Orthorhombic HfZrS3O from first principles

This crystal was derived from HfZrO4 (Cmmm; itself made from ZrO2 by substitution) by replacing 75% of the O by S in an ordered pattern.

How was it computed?
We optimised the atoms and lattice with plane-wave PBE in GPAW, keeping the symmetry. For comparison we relaxed it with the machine-learned potential SevenNet-0.

Computing times, on virtual CPUs of a shared server
Method | k-points | One run
PBE (GPAW) | 8×8×12 | 4 min on 6 CPUs
TPSS (VASP) | 8×8×12 | not given
SevenNet-0 | n/a | under 1 s on 1 CPU
One run is the wall time to compute the 6-atom cell from scratch, at fixed geometry with those k-points, plus any analysis of its bands, orbitals and charges, which differs between methods.

The formation energy's elemental references include the S8 molecule. The density of states is a broadened average over interpolated bands, and can be 20% or more from the value at the Fermi level itself.

Where are the atoms?
The crystal is orthorhombic (Amm2). Its primitive cell in extended XYZ format, in Å:
6
Lattice="4.3498 -3.8348 0 4.3498 3.8348 0 0 0 3.5673" pbc="T T T"
S 6.131 0.112 0
S 4.35 -2.389 1.784
S 2.569 0.112 0
O 4.35 2.347 1.784
Zr 4.35 0.181 1.784
Hf 4.35 3.472 0

What is known of its stability?
At 0 K, SevenNet-0 finds no imaginary vibration in a supercell of 48 atoms.

What does the calculation predict?
Property | PBE | SevenNet-0
Formation energy (eV/atom) | −1.899 | −1.901
Volume per atom (Å³) | 19.84 | 19.84
Bulk modulus (GPa) | n/a | 96
Density of states within 0.4 eV of E_F (states/eV per atom) | 0.07 | n/a

It has no band gap in PBE, and the states at the Fermi level are mainly S p and Zr d.